Relaxed structures: InBi2S4

In InBi2S4, every S atom was replaced by Se or Te. Each began in the structure of InBi2S4, and the atoms and the lattice relaxed within its symmetry.

InBi2S4 (Pbam), unstable to distortion according to a learned potential, relaxed in r2SCAN (VASP):
{"group": "Pbam", "cell": {"a": 7.292, "b": 12.604, "c": 3.775}, "sites": [["Bi", "4g", 0.1103, 0.3467, 0], ["In", "2b", 0, 0, 0.5], ["S", "4g", 0.2429, 0.0411, 0], ["S", "4h", 0.122, 0.8, 0.5]]}

InBi2Te4 (Pbam), relaxed in r2SCAN (VASP) (doubtful: it relaxed to a cell whose proportions differ from the given one's by over 8%):
{"group": "Pbam", "cell": {"a": 7.978, "b": 14.076, "c": 4.415}, "sites": [["Bi", "4g", 0.1331, 0.3522, 0], ["In", "2b", 0, 0, 0.5], ["Te", "4g", 0.2499, 0.5511, 0], ["Te", "4h", 0.1247, 0.7968, 0.5]]}

InBi2Se4 (Pbam), held on the lattice of InBi2S4, relaxed in PBEsol (VASP):
{"group": "Pbam", "cell": {"a": 7.182, "b": 11.922, "c": 3.851}, "sites": [["Bi", "4g", 0.1066, 0.3384, 0], ["In", "2b", 0, 0, 0.5], ["Se", "4g", 0.244, 0.0574, 0], ["Se", "4h", 0.119, 0.7863, 0.5]]}

InBi2Se4 (Pbam), held on the lattice of InBi2S4, relaxed in r2SCAN (VASP):
{"group": "Pbam", "cell": {"a": 7.293, "b": 12.603, "c": 3.775}, "sites": [["Bi", "4g", 0.1041, 0.3434, 0], ["In", "2b", 0, 0, 0.5], ["Se", "4g", 0.2483, 0.0497, 0], ["Se", "4h", 0.115, 0.7929, 0.5]]}
